Relaxed structures: CaPdIn5

In CaPdIn5, one In atom in 20 (11-fold site) was replaced by Mg or Sn. All runs used one cell of 28 atoms, in which the atoms and the lattice relaxed.

CaPdIn5 (P4/mmm), relaxed in HSE06:
{"group": "P4/mmm", "cell": {"a": 4.724, "c": 7.524}, "sites": [["Ca", "1a", 0, 0, 0], ["In", "1c", 0.5, 0.5, 0], ["In", "4i", 0, 0.5, 0.2985], ["Pd", "1b", 0, 0, 0.5]]}

Mg substituting for In (11-fold site) in CaPdIn5 (P4/mmm), 1 in 20, relaxed in r2SCAN:
28
Lattice="9.3873 0 0 0 -9.4059 0 -4.6937 -4.703 -7.4911" pbc="T T T"
In -2.389 -11.757 -7.465
In 2.389 -11.757 -7.465
Ca 0 -9.406 -7.482
In -2.341 -7.054 -7.48
In 2.341 -7.054 -7.48
Ca 0 -4.703 -7.482
In 0 -11.757 -5.27
In -2.382 -9.456 -5.271
In 2.382 -9.456 -5.271
In 0 -7.054 -5.263
In -2.382 -4.653 -5.271
In 2.382 -4.653 -5.271
Mg 4.694 -11.757 -5.178
In 4.694 -7.054 -5.24
Pd 0 -9.402 -3.769
Pd 0 -4.707 -3.769
Pd 4.694 -9.409 -3.736
Pd 4.694 -4.7 -3.736
In 0 -2.351 -2.254
In 2.35 -9.405 -2.244
In 7.038 -9.405 -2.244
In 0 -7.054 -2.233
In 4.694 -7.054 -2.198
In 2.35 -4.704 -2.244
In 7.038 -4.704 -2.244
In 4.694 -2.351 -2.236
Ca 0 -4.668 -0.029
Ca 0 -0.035 -0.029

Mg substituting for In (11-fold site) in CaPdIn5 (P4/mmm), 1 in 20, relaxed in PBEsol:
28
Lattice="9.303 0 0 0 -9.3242 0 -4.6515 -4.6621 -7.433" pbc="T T T"
In -2.366 -11.655 -7.412
In 2.366 -11.655 -7.412
Ca 0 -9.324 -7.425
In -2.32 -6.993 -7.423
In 2.32 -6.993 -7.423
Ca 0 -4.662 -7.425
In 0 -11.655 -5.239
In -2.358 -9.37 -5.235
In 2.358 -9.37 -5.235
In 0 -6.993 -5.23
In 4.652 -6.993 -5.207
In -2.358 -4.616 -5.235
In 2.358 -4.616 -5.235
Mg 4.652 -11.655 -5.143
Pd 0 -9.321 -3.74
Pd 4.652 -9.322 -3.704
Pd 0 -4.666 -3.74
Pd 4.652 -4.664 -3.704
In 2.327 -9.326 -2.219
In 6.976 -9.326 -2.219
In 0 -6.993 -2.211
In 4.652 -6.993 -2.174
In 2.327 -4.661 -2.219
In 6.976 -4.661 -2.219
In 0 -2.331 -2.233
In 4.652 -2.331 -2.212
Ca 0 -4.628 -0.028
Ca 0 -0.035 -0.028

Mg substituting for In (11-fold site) in CaPdIn5 (P4/mmm), 1 in 20, relaxed in HSE06:
28
Lattice="9.4095 0 0 0 -9.4247 0 -4.7047 -4.7123 -7.5128" pbc="T T T"
In -2.391 -11.781 -7.49
In 2.391 -11.781 -7.49
Ca 0 -9.424 -7.504
In -2.347 -7.069 -7.501
In 2.347 -7.069 -7.501
Ca 0 -4.713 -7.504
In 0 -11.781 -5.282
In -2.385 -9.476 -5.284
In 2.385 -9.476 -5.284
In 0 -7.069 -5.273
In 4.705 -7.069 -5.251
In -2.385 -4.662 -5.284
In 2.385 -4.662 -5.284
Mg 4.705 -11.781 -5.19
Pd 0 -9.421 -3.779
Pd 0 -4.716 -3.779
Pd 4.705 -9.429 -3.748
Pd 4.705 -4.708 -3.748
In 2.356 -9.428 -2.255
In 7.053 -9.428 -2.255
In 2.356 -4.709 -2.255
In 7.053 -4.709 -2.255
In 0 -2.356 -2.263
In 0 -7.069 -2.239
In 4.705 -7.069 -2.207
In 4.705 -2.356 -2.243
Ca 0 -4.678 -0.027
Ca 0 -0.034 -0.027

Sn substituting for In (11-fold site) in CaPdIn5 (P4/mmm), 1 in 20, relaxed in r2SCAN:
28
Lattice="9.4465 0 0 0 -9.4097 0 -4.7232 -4.7049 -7.5107" pbc="T T T"
Ca 4.723 -14.097 -7.495
Ca 4.723 -9.428 -7.495
In 0 -11.762 -5.258
Sn 4.723 -11.762 -5.276
In -2.343 -9.397 -5.269
In 2.343 -9.397 -5.269
In 0 -7.057 -5.261
In 4.723 -7.057 -5.282
In -2.343 -4.717 -5.269
In 2.343 -4.717 -5.269
Pd 4.723 -9.428 -3.775
Pd 4.723 -4.686 -3.775
Pd 0 -9.409 -3.742
Pd 0 -4.705 -3.742
In 4.723 -7.057 -2.272
In 2.36 -9.413 -2.238
In 7.087 -9.413 -2.238
In 0 -7.057 -2.23
In 2.36 -4.702 -2.238
In 7.087 -4.702 -2.238
In 0 -2.352 -2.229
In 4.723 -2.352 -2.222
Ca 4.723 -9.407 -0.008
In 2.391 -7.057 -0.013
In 7.056 -7.057 -0.013
Ca 4.723 -4.707 -0.008
In 2.354 -2.352 -0.004
In 7.092 -2.352 -0.004

Sn substituting for In (11-fold site) in CaPdIn5 (P4/mmm), 1 in 20, relaxed in PBEsol:
28
Lattice="9.3644 0 0 0 -9.3296 0 -4.6822 -4.6648 -7.4429" pbc="T T T"
Ca 4.682 -13.976 -7.429
Ca 4.682 -9.348 -7.429
In 0 -11.662 -5.218
Sn 4.682 -11.662 -5.234
In -2.323 -9.317 -5.229
In 2.323 -9.317 -5.229
In 0 -6.997 -5.22
In 4.682 -6.997 -5.241
In -2.323 -4.677 -5.229
In 2.323 -4.677 -5.229
Pd 0 -9.329 -3.709
Pd 4.682 -9.348 -3.741
Pd 0 -4.666 -3.709
Pd 4.682 -4.647 -3.741
In 2.34 -9.333 -2.211
In 7.024 -9.333 -2.211
In 0 -6.997 -2.201
In 4.682 -6.997 -2.243
In 2.34 -4.661 -2.211
In 7.024 -4.661 -2.211
In 0 -2.332 -2.202
In 4.682 -2.332 -2.191
Ca 4.682 -9.328 -0.007
In 2.369 -6.997 -0.011
In 6.995 -6.997 -0.011
Ca 4.682 -4.667 -0.007
In 2.333 -2.332 -0.004
In 7.031 -2.332 -0.004

Sn substituting for In (11-fold site) in CaPdIn5 (P4/mmm), 1 in 20, relaxed in HSE06:
28
Lattice="9.4701 0 0 0 -9.4312 0 -4.735 -4.7156 -7.5303" pbc="T T T"
Ca 4.735 -14.125 -7.512
Ca 4.735 -9.453 -7.512
In 0 -11.789 -5.268
Sn 4.735 -11.789 -5.286
In -2.348 -9.42 -5.278
In 2.348 -9.42 -5.278
In 0 -7.073 -5.27
In 4.735 -7.073 -5.294
In -2.348 -4.727 -5.278
In 2.348 -4.727 -5.278
Pd 4.735 -9.451 -3.789
Pd 0 -9.431 -3.751
Pd 0 -4.716 -3.751
Pd 4.735 -4.695 -3.789
In 4.735 -7.073 -2.285
In 2.365 -9.436 -2.247
In 7.105 -9.436 -2.247
In 0 -7.073 -2.238
In 2.365 -4.711 -2.247
In 7.105 -4.711 -2.247
In 0 -2.358 -2.236
In 4.735 -2.358 -2.235
Ca 4.735 -9.431 -0.008
In 2.398 -7.073 -0.012
In 7.072 -7.073 -0.012
Ca 4.735 -4.716 -0.008
In 2.359 -2.358 -0.004
In 7.111 -2.358 -0.004
